Relaxed structures: Co3Pt

Films of Co3Pt with (0001) faces were cut to different thicknesses. Each has the bulk's composition, and bare surfaces. The in-plane lattice was held at the bulk's, and all atoms relaxed.

Co3Pt (P63/mmc), spin-polarized, relaxed in r2SCAN:
{"group": "P6_3/mmc", "cell": {"a": 5.193, "c": 4.109}, "sites": [["Co", "6h", 0.1568, 0.3137, 0.75], ["Pt", "2c", "1/3", "2/3", 0.25]]}

Co3Pt (P63/mmc), spin-polarized, relaxed in r2SCAN+rVV10:
{"group": "P6_3/mmc", "cell": {"a": 5.173, "c": 4.097}, "sites": [["Co", "6h", 0.1571, 0.3141, 0.75], ["Pt", "2c", "1/3", "2/3", 0.25]]}

The (0001) surface of Co3Pt (P63/mmc), 4.1 Å film, spin-polarized, relaxed in r2SCAN:
8
Lattice="5.1927 0 0 -2.5963 4.497 0 0 0 15.0423" pbc="T T F"
Pt 0 2.998 6.416
Co 1.273 0.735 6.583
Co 3.92 0.735 6.583
Co 2.596 3.027 6.583
Co 0 1.47 8.46
Co -1.323 3.762 8.46
Co 1.323 3.762 8.46
Pt 2.596 1.499 8.626

The (0001) surface of Co3Pt (P63/mmc), 4.1 Å film, spin-polarized, relaxed in PBEsol:
8
Lattice="5.144 0 0 -2.572 4.4548 0 0 0 15.0423" pbc="T T F"
Pt 0 2.97 6.492
Co 1.223 0.706 6.565
Co 3.921 0.706 6.565
Co 2.572 3.042 6.565
Co 0 1.412 8.477
Co -1.349 3.749 8.477
Co 1.349 3.749 8.477
Pt 2.572 1.485 8.551

The (0001) surface of Co3Pt (P63/mmc), 4.1 Å film, spin-polarized, relaxed in r2SCAN+rVV10:
8
Lattice="5.1736 0 0 -2.5868 4.4805 0 0 0 15.0423" pbc="T T F"
Pt 0 2.987 6.416
Co 1.27 0.733 6.582
Co 3.903 0.733 6.582
Co 2.587 3.014 6.582
Co 0 1.467 8.46
Co -1.316 3.747 8.46
Co 1.316 3.747 8.46
Pt 2.587 1.493 8.627

The (0001) surface of Co3Pt (P63/mmc), 6.1 Å film, spin-polarized, relaxed in r2SCAN:
12
Lattice="5.1927 0 0 -2.5963 4.497 0 0 0 17.0847" pbc="T T F"
Pt 0 2.998 6.452
Co 1.255 0.725 6.557
Co 3.938 0.725 6.557
Co 2.596 3.048 6.557
Co 0 1.44 8.542
Pt 2.596 1.499 8.542
Co -1.349 3.777 8.542
Co 1.349 3.777 8.542
Co 1.255 0.725 10.527
Co 3.938 0.725 10.527
Co 2.596 3.048 10.527
Pt 0 2.998 10.632

The (0001) surface of Co3Pt (P63/mmc), 6.1 Å film, spin-polarized, relaxed in PBEsol:
12
Lattice="5.144 0 0 -2.572 4.4548 0 0 0 17.0847" pbc="T T F"
Pt 0 2.97 6.489
Co 1.232 0.711 6.564
Co 3.912 0.711 6.564
Co 2.572 3.032 6.564
Co 0 1.439 8.542
Pt 2.572 1.485 8.542
Co -1.326 3.735 8.542
Co 1.326 3.735 8.542
Co 1.232 0.711 10.52
Co 3.912 0.711 10.52
Co 2.572 3.032 10.52
Pt 0 2.97 10.596

The (0001) surface of Co3Pt (P63/mmc), 6.1 Å film, spin-polarized, relaxed in r2SCAN+rVV10:
12
Lattice="5.1736 0 0 -2.5868 4.4805 0 0 0 17.0847" pbc="T T F"
Pt 0 2.987 6.457
Co 1.252 0.723 6.559
Co 3.922 0.723 6.559
Co 2.587 3.035 6.559
Co 0 1.437 8.542
Pt 2.587 1.493 8.542
Co -1.342 3.762 8.542
Co 1.342 3.762 8.542
Co 1.252 0.723 10.525
Co 3.922 0.723 10.525
Co 2.587 3.035 10.525
Pt 0 2.987 10.628

The (0001) surface of Co3Pt (P63/mmc), 8.2 Å film, spin-polarized, relaxed in r2SCAN:
16
Lattice="5.1927 0 0 -2.5963 4.497 0 0 0 19.127" pbc="T T F"
Pt 0 2.998 6.424
Co 1.261 0.728 6.55
Co 3.932 0.728 6.55
Co 2.596 3.041 6.55
Co 0 1.405 8.489
Co -1.38 3.795 8.489
Co 1.38 3.795 8.489
Pt 2.596 1.499 8.589
Pt 0 2.998 10.538
Co 1.217 0.702 10.638
Co 3.976 0.702 10.638
Co 2.596 3.092 10.638
Co 0 1.456 12.577
Co -1.336 3.769 12.577
Co 1.336 3.769 12.577
Pt 2.596 1.499 12.703

The (0001) surface of Co3Pt (P63/mmc), 8.2 Å film, spin-polarized, relaxed in PBEsol:
16
Lattice="5.144 0 0 -2.572 4.4548 0 0 0 19.127" pbc="T T F"
Pt 0 2.97 6.489
Co 1.221 0.705 6.557
Co 3.923 0.705 6.557
Co 2.572 3.045 6.557
Co 0 1.404 8.511
Co -1.356 3.753 8.511
Co 1.356 3.753 8.511
Pt 2.572 1.485 8.583
Pt 0 2.97 10.544
Co 1.216 0.702 10.616
Co 3.928 0.702 10.616
Co 2.572 3.051 10.616
Co 0 1.41 12.57
Pt 2.572 1.485 12.638
Co -1.351 3.75 12.57
Co 1.351 3.75 12.57

The (0001) surface of Co3Pt (P63/mmc), 8.2 Å film, spin-polarized, relaxed in r2SCAN+rVV10:
16
Lattice="5.1736 0 0 -2.5868 4.4805 0 0 0 19.127" pbc="T T F"
Pt 0 2.987 6.431
Co 1.258 0.726 6.554
Co 3.916 0.726 6.554
Co 2.587 3.028 6.554
Co 0 1.402 8.492
Co -1.373 3.779 8.492
Co 1.373 3.779 8.492
Pt 2.587 1.493 8.592
Pt 0 2.987 10.535
Co 1.214 0.701 10.635
Co 3.959 0.701 10.635
Co 2.587 3.078 10.635
Co 0 1.452 12.573
Co -1.329 3.754 12.573
Co 1.329 3.754 12.573
Pt 2.587 1.493 12.696
